Relaxed structures: Ba2Ga3Al4Ge

In Ba2Ga3Al4Ge, one Ge atom in 4 was replaced by Cu or Bi. All runs used one cell of 40 atoms, in which the atoms and the lattice relaxed.

Ba2Ga3Al4Ge (P-4m2), relaxed in r2SCAN+rVV10:
{"group": "P-4m2", "cell": {"a": 4.578, "c": 10.727}, "sites": [["Al", "1c", 0.5, 0.5, 0.5], ["Al", "1d", 0, 0, 0.5], ["Al", "2g", 0, 0.5, 0.876], ["Ba", "2g", 0, 0.5, 0.2468], ["Ga", "1a", 0, 0, 0], ["Ga", "2g", 0, 0.5, 0.6312], ["Ge", "1b", 0.5, 0.5, 0]]}

Cu substituting for Ge in Ba2Ga3Al4Ge (P-4m2), 1 in 4, relaxed in r2SCAN:
{"group": "I-4m2", "cell": {"a": 9.112, "c": 21.723}, "sites": [["Al", "2c", 0, 0.5, 0.25], ["Al", "2d", 0, 0.5, 0.75], ["Al", "4e", 0, 0, 0.2508], ["Al", "8h", 0.2498, 0.2502, 0.25], ["Al", "8i", 0, 0.2379, 0.0627], ["Al", "8i", 0, 0.2511, 0.5604], ["Ba", "8i", 0, 0.2508, 0.3771], ["Ba", "8i", 0, 0.2518, 0.8763], ["Cu", "2a", 0, 0, 0], ["Ga", "8g", 0.2434, 0.2434, 0], ["Ga", "8i", 0, 0.2499, 0.6834], ["Ga", "8i", 0, 0.2502, 0.1844], ["Ge", "2b", 0, 0, 0.5], ["Ge", "4f", 0, 0.5, 0.0025]]}

Cu substituting for Ge in Ba2Ga3Al4Ge (P-4m2), 1 in 4, relaxed in PBEsol:
{"group": "I-4m2", "cell": {"a": 9.026, "c": 21.495}, "sites": [["Al", "2c", 0, 0.5, 0.25], ["Al", "2d", 0, 0.5, 0.75], ["Al", "4e", 0, 0, 0.2506], ["Al", "8h", 0.25, 0.25, 0.25], ["Al", "8i", 0, 0.2362, 0.063], ["Al", "8i", 0, 0.2513, 0.5613], ["Ba", "8i", 0, 0.2509, 0.3768], ["Ba", "8i", 0, 0.2521, 0.8761], ["Cu", "2a", 0, 0, 0], ["Ga", "8g", 0.2447, 0.2447, 0], ["Ga", "8i", 0, 0.2499, 0.6833], ["Ga", "8i", 0, 0.2501, 0.184], ["Ge", "2b", 0, 0, 0.5], ["Ge", "4f", 0, 0.5, 0.003]]}

Cu substituting for Ge in Ba2Ga3Al4Ge (P-4m2), 1 in 4, relaxed in r2SCAN+rVV10:
{"group": "I-4m2", "cell": {"a": 9.074, "c": 21.646}, "sites": [["Al", "2c", 0, 0.5, 0.25], ["Al", "2d", 0, 0.5, 0.75], ["Al", "4e", 0, 0, 0.2507], ["Al", "8h", 0.2498, 0.2502, 0.25], ["Al", "8i", 0, 0.2377, 0.0628], ["Al", "8i", 0, 0.2512, 0.5606], ["Ba", "8i", 0, 0.2508, 0.3772], ["Ba", "8i", 0, 0.2519, 0.8763], ["Cu", "2a", 0, 0, 0], ["Ga", "8g", 0.2435, 0.2435, 0], ["Ga", "8i", 0, 0.2499, 0.6833], ["Ga", "8i", 0, 0.2502, 0.1842], ["Ge", "2b", 0, 0, 0.5], ["Ge", "4f", 0, 0.5, 0.0025]]}

Cu substituting for Ge in Ba2Ga3Al4Ge (P-4m2), 1 in 4, relaxed in HSE06:
{"group": "I-4m2", "cell": {"a": 9.1, "c": 21.817}, "sites": [["Al", "2c", 0, 0.5, 0.25], ["Al", "2d", 0, 0.5, 0.75], ["Al", "4e", 0, 0, 0.2507], ["Al", "8h", 0.2498, 0.2502, 0.25], ["Al", "8i", 0, 0.2391, 0.0638], ["Al", "8i", 0, 0.2513, 0.5611], ["Ba", "8i", 0, 0.2505, 0.3767], ["Ba", "8i", 0, 0.2519, 0.876], ["Cu", "2a", 0, 0, 0], ["Ga", "8g", 0.2433, 0.2433, 0], ["Ga", "8i", 0, 0.25, 0.6831], ["Ga", "8i", 0, 0.2505, 0.1841], ["Ge", "2b", 0, 0, 0.5], ["Ge", "4f", 0, 0.5, 0.0025]]}

Bi substituting for Ge in Ba2Ga3Al4Ge (P-4m2), 1 in 4, relaxed in r2SCAN:
{"group": "I-4m2", "cell": {"a": 9.294, "c": 21.515}, "sites": [["Al", "2c", 0, 0.5, 0.25], ["Al", "2d", 0, 0.5, 0.75], ["Al", "4e", 0, 0, 0.2492], ["Al", "8h", 0.2496, 0.2504, 0.25], ["Al", "8i", 0, 0.2487, 0.5619], ["Al", "8i", 0, 0.2676, 0.0641], ["Ba", "8i", 0, 0.2464, 0.3757], ["Ba", "8i", 0, 0.2529, 0.8749], ["Bi", "2a", 0, 0, 0], ["Ga", "8g", 0.2483, 0.2483, 0.5], ["Ga", "8i", 0, 0.2496, 0.6853], ["Ga", "8i", 0, 0.2513, 0.1853], ["Ge", "2b", 0, 0, 0.5], ["Ge", "4f", 0, 0.5, 0.5022]]}

Bi substituting for Ge in Ba2Ga3Al4Ge (P-4m2), 1 in 4, relaxed in PBEsol:
{"group": "I-4m2", "cell": {"a": 9.205, "c": 21.288}, "sites": [["Al", "2c", 0, 0.5, 0.25], ["Al", "2d", 0, 0.5, 0.75], ["Al", "4e", 0, 0, 0.2493], ["Al", "8h", 0.2498, 0.2502, 0.25], ["Al", "8i", 0, 0.2484, 0.5626], ["Al", "8i", 0, 0.2681, 0.0648], ["Ba", "8i", 0, 0.2466, 0.3755], ["Ba", "8i", 0, 0.2527, 0.8746], ["Bi", "2a", 0, 0, 0], ["Ga", "8g", 0.2485, 0.2485, 0.5], ["Ga", "8i", 0, 0.2495, 0.6852], ["Ga", "8i", 0, 0.2509, 0.1854], ["Ge", "2b", 0, 0, 0.5], ["Ge", "4f", 0, 0.5, 0.5029]]}

Bi substituting for Ge in Ba2Ga3Al4Ge (P-4m2), 1 in 4, relaxed in r2SCAN+rVV10:
{"group": "I-4m2", "cell": {"a": 9.252, "c": 21.435}, "sites": [["Al", "2c", 0, 0.5, 0.25], ["Al", "2d", 0, 0.5, 0.75], ["Al", "4e", 0, 0, 0.2492], ["Al", "8h", 0.2497, 0.2503, 0.25], ["Al", "8i", 0, 0.2487, 0.5621], ["Al", "8i", 0, 0.2675, 0.0643], ["Ba", "8i", 0, 0.2464, 0.3757], ["Ba", "8i", 0, 0.2527, 0.875], ["Bi", "2a", 0, 0, 0], ["Ga", "8g", 0.2484, 0.2484, 0.5], ["Ga", "8i", 0, 0.2496, 0.6851], ["Ga", "8i", 0, 0.2512, 0.1852], ["Ge", "2b", 0, 0, 0.5], ["Ge", "4f", 0, 0.5, 0.5023]]}

Bi substituting for Ge in Ba2Ga3Al4Ge (P-4m2), 1 in 4, relaxed in HSE06:
{"group": "I-4m2", "cell": {"a": 9.281, "c": 21.583}, "sites": [["Al", "2c", 0, 0.5, 0.25], ["Al", "2d", 0, 0.5, 0.75], ["Al", "4e", 0, 0, 0.2492], ["Al", "8h", 0.2496, 0.2504, 0.25], ["Al", "8i", 0, 0.2485, 0.5626], ["Al", "8i", 0, 0.2676, 0.0644], ["Ba", "8i", 0, 0.2466, 0.3755], ["Ba", "8i", 0, 0.2527, 0.8747], ["Bi", "2a", 0, 0, 0], ["Ga", "8g", 0.2481, 0.2481, 0.5], ["Ga", "8i", 0, 0.2495, 0.6851], ["Ga", "8i", 0, 0.2513, 0.185], ["Ge", "2b", 0, 0, 0.5], ["Ge", "4f", 0, 0.5, 0.5025]]}
